BaLaPd2Sb2 (P-3m1)

The starting structure is a calculated one from the Open Quantum Materials Database.

Our DFT code relaxed the cell in r2SCAN, with our DFT code's soft PAW datasets, plane waves to 500 eV, Gaussian smearing of 0.1 eV. That geometry also served for all-electron WC (FLEUR). A copy was also relaxed with PBEsol (our DFT code) and the machine-learned potential MACE-MPA-0.

Computing times, on virtual CPUs of a shared AMD EPYC server
Method | k-points | One run
r2SCAN (our DFT code) | 9×9×4 | 45 s on 1 CPU
r2SCAN (VASP) | 9×9×4 | not given
PBEsol (our DFT code) | 9×9×4 | 27 s on 1 CPU
WC (FLEUR) | 9×9×4 | not given
r2SCAN+SOC (our DFT code) | 9×9×4 | 92 s on 1 CPU
MS-PBEl (VASP) | 9×9×4 | not given
HSE06 (our DFT code) | 9×9×4 | 52 s on 8 CPUs
MACE-MPA-0 | n/a | under 1 s on 1 CPU
One run is the wall time to compute the 6-atom cell from scratch, at fixed geometry with those k-points, plus any analysis of its bands, orbitals and charges, which differs between methods.

The density of states is a broadened average over interpolated bands, and can be 20% or more from the value at the Fermi level itself.

The crystal is trigonal (P-3m1). Its primitive cell in extended XYZ format, in Å:
6
Lattice="4.6068 0 0 -2.3034 3.9896 0 0 0 9.1151" pbc="T T T"
Pd 0 2.66 2.521
Pd 2.303 1.33 6.594
Sb 0 2.66 6.68
Sb 2.303 1.33 2.435
Ba 0 0 0
La 0 0 4.558

Property | r2SCAN | PBEsol | MACE-MPA-0 | WC
Formation energy (eV/atom) | −1.176 | −1.036 | −1.047 | n/a
Volume per atom (Å³) | 27.92 | 26.86 | 27.78 | n/a
Bulk modulus (GPa) | n/a | 70 | 59 | n/a
Density of states at E_F (states/eV per atom) | 0.30 | 0.43 | n/a | 0.39
Shear modulus (GPa) | n/a | 25 | 25 | n/a
Debye temperature from elasticity (K) | n/a | 204 | 203 | n/a
Highest phonon at Γ (cm⁻¹) | n/a | 191 | 154 | n/a

It has no band gap in r2SCAN, and the states at the Fermi level are mainly Sb p and Pd d. It has none in HSE06 either.

At 0 K, PBEsol finds no imaginary vibration at the zone centre.